Relaxed structures: HfZrGe2O8

One point defect at a time was put into HfZrGe2O8: O vacancy (site 2 of 2); Ge vacancy (site 2 of 2); F interstitial. The perfect cell has 24 atoms. Its lattice was held, and the atoms relaxed.

HfZrGe2O8 (C2), relaxed in r2SCAN (VASP):
{"group": "C2", "cell": {"a": 6.877, "b": 10.534, "c": 4.863, "beta": 135.0}, "sites": [["Ge", "2a", 0, 0.0001, 0], ["Ge", "2b", 0, 0.7499, 0.5], ["Hf", "2a", 0, 0.5, 0], ["O", "4c", 0.1713, 0.6673, 0.9394], ["O", "4c", 0.1748, 0.0812, 0.4429], ["O", "4c", 0.232, 0.3327, 0.4031], ["O", "4c", 0.232, 0.4189, 0.9068], ["Zr", "2b", 0, 0.25, 0.5]]}

HfZrGe2O8 (started in C2), relaxed in PBEsol (VASP) (doubtful: it relaxed to a cell whose proportions differ from the given one's by over 8%):
{"group": "I-4", "cell": {"a": 4.856, "c": 10.486}, "sites": [["Ge", "2a", 0, 0, 0], ["Ge", "2c", 0, 0.5, 0.25], ["Hf", "2b", 0, 0, 0.5], ["O", "8g", 0.1728, 0.7683, 0.3336], ["O", "8g", 0.176, 0.268, 0.9177], ["Zr", "2d", 0, 0.5, 0.75]]}

A neutral O vacancy (site 2 of 2) in HfZrGe2O8 (C2), 24-atom cell, relaxed in r2SCAN (VASP):
23
Lattice="-2.4314 -2.4314 5.2669 2.4314 2.4314 5.2669 -4.8629 4.8629 0" pbc="T T T"
Ge -0.231 0.156 0.194
O -3.579 4.059 0.835
Zr -2.447 4.876 2.633
Ge 0.01 2.42 2.655
O -0.842 1.086 3.434
O -4.009 3.701 3.489
O -1.583 -1.128 4.414
O -3.276 1.133 4.414
O -1.576 3.732 4.395
O -3.288 5.99 4.413
Hf -4.958 0.138 5.248
Hf -4.845 4.827 5.224
Ge -2.403 2.423 5.266
O -1.051 1.607 6.088
O -3.703 3.269 6.129
O -1.1 -0.799 7.042
O -3.714 0.762 6.982
O -1.05 4.008 7.005
O -3.72 5.675 7.038
Ge -2.39 4.835 7.864
Zr -0.013 2.331 7.97
O -3.224 3.528 8.732
O -1.628 1.303 8.807

A neutral O vacancy (site 2 of 2) in HfZrGe2O8 (C2), 24-atom cell, relaxed in PBEsol (VASP) (doubtful: it relaxed to a cell whose proportions differ from the given one's by over 8%):
23
Lattice="-2.4278 -2.4278 5.2428 2.4278 2.4278 5.2428 -4.8557 4.8557 0" pbc="T T T"
Ge -0.235 0.162 0.199
O -3.573 4.048 0.845
Ge 0.011 2.419 2.65
Zr -2.446 4.867 2.622
O -0.847 1.079 3.423
O -3.995 3.691 3.485
O -1.575 -1.127 4.382
O -3.276 1.129 4.384
O -1.568 3.724 4.364
O -3.29 5.984 4.378
Hf -4.948 0.133 5.227
Ge -2.402 2.419 5.244
Hf -4.839 4.819 5.197
O -1.045 1.602 6.069
O -3.698 3.273 6.115
O -3.707 0.77 6.944
O -1.102 -0.804 6.997
O -1.044 3.994 6.966
O -3.714 5.677 6.993
Ge -2.388 4.825 7.827
Zr -0.013 2.33 7.93
O -3.228 3.519 8.699
O -1.618 1.307 8.782

A neutral Ge vacancy (site 2 of 2) in HfZrGe2O8 (C2), 24-atom cell, spin-polarized, relaxed in r2SCAN (VASP):
23
Lattice="-2.4314 -2.4314 5.2669 2.4314 2.4314 5.2669 -4.8629 4.8629 0" pbc="T T T"
O -1.353 0.944 0.92
O -3.509 3.919 0.92
Zr -2.408 0.05 2.634
Zr -2.455 4.813 2.634
O -0.731 1.179 3.546
O -4.132 3.684 3.546
O -1.505 -1.058 4.337
O -3.358 5.921 4.337
O -3.242 1.133 4.387
O -1.62 3.73 4.387
Hf 0 0 5.323
Ge -2.431 2.431 5.275
O -1.125 1.622 6.149
O -3.738 3.241 6.149
O -1.073 -0.852 7.031
O -3.676 0.733 7
O -1.187 4.13 7
O -3.79 5.715 7.031
Ge -2.331 0.014 7.903
Ge -2.532 4.849 7.903
O -1.578 1.354 8.761
O -3.285 3.509 8.761
Hf -2.431 2.431 10.473

A neutral Ge vacancy (site 2 of 2) in HfZrGe2O8 (C2), 24-atom cell, spin-polarized, relaxed in PBEsol (VASP) (doubtful: it relaxed to a cell whose proportions differ from the given one's by over 8%):
23
Lattice="-2.4278 -2.4278 5.2428 2.4278 2.4278 5.2428 -4.8557 4.8557 0" pbc="T T T"
O -1.374 0.973 0.961
O -3.481 3.883 0.961
Zr -2.386 0.058 2.62
Zr -2.469 4.797 2.62
O -0.74 1.209 3.547
O -4.116 3.647 3.547
O -1.474 -1.039 4.256
O -3.381 5.894 4.256
O -3.238 1.13 4.362
O -1.617 3.725 4.362
Hf 0 0 5.272
Ge -2.428 2.428 5.258
O -1.123 1.614 6.139
O -3.732 3.242 6.139
O -1.07 -0.864 6.963
O -3.644 0.747 6.97
O -1.212 4.109 6.97
O -3.785 5.719 6.963
Ge -2.292 0.016 7.869
Ge -2.564 4.84 7.869
O -1.556 1.36 8.736
O -3.299 3.496 8.736
Hf -2.428 2.428 10.45

A neutral F interstitial in HfZrGe2O8 (C2), 24-atom cell, spin-polarized, relaxed in r2SCAN (VASP):
25
Lattice="-2.4314 -2.4314 5.2669 2.4314 2.4314 5.2669 -4.8629 4.8629 0" pbc="T T T"
Ge 0 0 0.028
O -1.29 0.889 0.884
O -3.573 3.974 0.884
F -2.431 2.431 2.275
Zr -2.427 0.095 2.667
Zr -2.436 4.768 2.667
Ge 0.131 2.41 2.751
Ge -4.994 2.453 2.751
O -0.775 1.108 3.531
O -4.088 3.755 3.531
O -1.568 -1.134 4.444
O -3.292 1.169 4.426
O -1.571 3.694 4.426
O -3.295 5.997 4.444
Hf 0 0 5.298
Ge -2.431 2.431 5.419
O -1.011 1.604 6.104
O -3.852 3.259 6.104
O -3.252 1.109 6.989
O -1.611 3.754 6.989
O -1.081 -0.866 7.081
O -3.782 5.729 7.081
O -1.513 1.313 8.871
O -3.35 3.549 8.871
Hf -2.431 2.431 10.517

A neutral F interstitial in HfZrGe2O8 (C2), 24-atom cell, spin-polarized, relaxed in PBEsol (VASP) (doubtful: it relaxed to a cell whose proportions differ from the given one's by over 8%):
25
Lattice="-2.4278 -2.4278 5.2428 2.4278 2.4278 5.2428 -4.8557 4.8557 0" pbc="T T T"
Ge 0 0 0.026
Hf -2.428 2.428 0.001
O -1.288 0.891 0.894
O -3.568 3.965 0.894
F -2.428 2.428 2.292
Zr -2.43 0.099 2.657
Ge -4.98 2.45 2.734
Ge 0.125 2.406 2.734
Zr -2.426 4.756 2.657
O -0.78 1.102 3.527
O -4.076 3.754 3.527
O -1.563 -1.129 4.411
O -3.298 1.168 4.393
O -1.558 3.688 4.393
O -3.292 5.985 4.411
Hf 0 0 5.274
Ge -2.428 2.428 5.394
O -1.002 1.602 6.088
O -3.853 3.254 6.088
O -3.249 1.109 6.93
O -1.607 3.746 6.93
O -1.081 -0.872 7.036
O -3.775 5.727 7.036
O -1.509 1.314 8.836
O -3.347 3.542 8.836
